Relaxed structures: In2GaAs3

Films of In2GaAs3 with (100) faces were cut to different thicknesses. Each has the bulk's composition, and bare surfaces. Indices refer to the conventional cell of the ordered crystal (I-4m2). On the cubic axes of the simpler crystal in which Ga and In aren't told apart, (100) is of the type {110}. The in-plane lattice was held at the bulk's, and all atoms relaxed.

In2GaAs3 (I-4m2), relaxed in LDA (Quantum ESPRESSO):
{"group": "I-4m2", "cell": {"a": 4.16, "c": 17.724}, "sites": [["As", "2b", 0, 0, 0.5], ["As", "4e", 0, 0, 0.175], ["Ga", "2c", 0, 0.5, 0.25], ["In", "4f", 0, 0.5, 0.5872]]}

The (100) surface of In2GaAs3 (I-4m2), 4.2 Å film, relaxed in LDA (Quantum ESPRESSO):
12
Lattice="4.1595 0 0 0 17.7235 0 0 0 15.0815" pbc="T T F"
As 2.08 11.721 6.191
As 2.08 17.539 6.184
As 2.08 5.529 6.321
In 0 10.623 7.24
In 0 16.428 7.219
Ga 0 4.622 7.292
In 2.08 1.761 7.842
Ga 2.08 13.484 7.79
In 2.08 7.566 7.863
As 0 14.391 8.76
As 0 2.86 8.89
As 0 8.677 8.897

The (100) surface of In2GaAs3 (I-4m2), 6.2 Å film, relaxed in LDA (Quantum ESPRESSO):
18
Lattice="4.1595 0 0 0 17.7235 0 0 0 17.1629" pbc="T T F"
As 2.08 0.059 6.195
As 2.08 5.758 6.249
As 2.08 12.027 6.322
Ga 0 4.624 6.921
In 0 10.617 6.88
In 0 16.414 6.851
In 2.08 1.23 8.581
As 0 2.843 8.581
In 2.08 7.025 8.581
As 0 8.631 8.581
Ga 2.08 13.043 8.581
As 0 14.45 8.581
Ga 0 4.624 10.242
In 0 10.617 10.283
In 0 16.414 10.312
As 2.08 12.027 10.841
As 2.08 5.758 10.914
As 2.08 0.059 10.968

The (100) surface of In2GaAs3 (I-4m2), 8.3 Å film, relaxed in LDA (Quantum ESPRESSO):
24
Lattice="4.1595 0 0 0 17.7235 0 0 0 19.2444" pbc="T T F"
As 2.08 0.08 6.196
As 2.08 5.668 6.21
As 2.08 12.061 6.289
Ga 0 4.631 7.03
In 0 10.719 6.993
In 0 16.505 6.995
In 2.08 7.135 8.387
In 2.08 1.359 8.48
Ga 2.08 13.177 8.46
As 0 8.695 8.579
As 0 14.526 8.648
As 0 2.923 8.734
As 2.08 11.784 10.511
As 2.08 5.665 10.596
As 2.08 17.557 10.665
Ga 0 4.315 10.785
In 0 10.221 10.764
In 0 15.997 10.857
In 2.08 7.643 12.249
Ga 2.08 13.493 12.214
In 2.08 1.857 12.251
As 0 3.199 12.956
As 0 8.942 13.049
As 0 14.53 13.034
